Relaxed structures: Zr3Nb3SnSb

Shear strain was applied to Zr3Nb3SnSb between [1-100] and [0001]. The strain is the decrease of the right angle between them, in hundredths of a radian. Indices refer to the conventional cell of the ordered crystal (R3). On the cubic axes of the simpler crystal in which Zr and Nb aren't told apart, [0001] is of the type <111> and [1-100] is of the type <211>. Only the atoms relaxed in the strained cells.

Zr3Nb3SnSb (R3), +1.12% shear strain between [1-100] and [0001], relaxed in PBEsol (Quantum ESPRESSO):
8
Lattice="2.2098 3.1713 -3.7969 -4.3666 3.1344 0 2.2098 3.1713 3.7969" pbc="T T T"
Zr 2.222 5.549 -1.879
Nb 0.033 7.099 -1.807
Zr -1.643 2.379 -0.958
Zr -2.693 5.508 -0.955
Sn 0.003 0.013 0.002
Sb 0.025 4.723 0.003
Nb -1.533 7.117 0.904
Nb 1.615 7.088 0.893

Zr3Nb3SnSb (R3), +2.25% shear strain between [1-100] and [0001], relaxed in PBEsol (Quantum ESPRESSO):
8
Lattice="2.2277 3.1837 -3.7969 -4.3488 3.1096 0 2.2277 3.1837 3.7969" pbc="T T T"
Zr 2.253 5.561 -1.875
Nb 0.073 7.099 -1.807
Zr -1.627 2.375 -0.958
Zr -2.665 5.481 -0.953
Sn 0.005 0.012 0.003
Sb 0.05 4.723 0.005
Nb -1.496 7.129 0.898
Nb 1.658 7.083 0.89

Zr3Nb3SnSb (R3), +3.38% shear strain between [1-100] and [0001], relaxed in PBEsol (Quantum ESPRESSO):
8
Lattice="2.2455 3.1961 -3.7969 -4.331 3.0848 0 2.2455 3.1961 3.7969" pbc="T T T"
Zr 2.284 5.572 -1.871
Nb 0.113 7.098 -1.81
Zr -1.611 2.369 -0.958
Zr -2.638 5.458 -0.951
Sn 0.007 0.011 0.004
Sb 0.076 4.724 0.006
Nb -1.455 7.134 0.894
Nb 1.7 7.084 0.889
